Relaxed structures: SnSiGe2

Biaxial strain was applied to SnSiGe2 in the (0001) plane. Positive strain is tensile. Indices refer to the conventional cell of the ordered crystal (R3m). On the cubic axes of the simpler crystal in which Si and Sn aren't told apart, (0001) is of the type {111}. The atoms and the rest of the lattice relaxed, so that the only stress is the imposed one.

SnSiGe2 (R3m), +0.8% biaxial strain in the (0001) plane, relaxed in PBE (VASP):
{"group": "R3m", "cell": {"a": 4.206, "c": 20.464}, "sites": [["Ge", "3a", 0, 0, 0.3686], ["Ge", "3a", 0, 0, 0.8817], ["Si", "3a", 0, 0, 0.9997], ["Sn", "3a", 0, 0, 0.5]]}

SnSiGe2 (R3m), +1.6% biaxial strain in the (0001) plane, relaxed in PBE (VASP):
{"group": "R3m", "cell": {"a": 4.239, "c": 20.403}, "sites": [["Ge", "3a", 0, 0, 0.3685], ["Ge", "3a", 0, 0, 0.8813], ["Si", "3a", 0, 0, 0.9998], ["Sn", "3a", 0, 0, 0.5004]]}

SnSiGe2 (R3m), +2.4% biaxial strain in the (0001) plane, relaxed in PBE (VASP):
{"group": "R3m", "cell": {"a": 4.272, "c": 20.345}, "sites": [["Ge", "3a", 0, 0, 0.119], ["Ge", "3a", 0, 0, 0.6317], ["Si", "3a", 0, 0, 0.0001], ["Sn", "3a", 0, 0, 0.4993]]}

SnSiGe2 (R3m), +2.4% biaxial strain in the (0001) plane, other dimensions held, relaxed in PBE (VASP):
{"group": "R3m", "cell": {"a": 4.272, "c": 20.529}, "sites": [["Ge", "3a", 0, 0, 0.1187], ["Ge", "3a", 0, 0, 0.6315], ["Si", "3a", 0, 0, 0.0003], ["Sn", "3a", 0, 0, 0.4995]]}
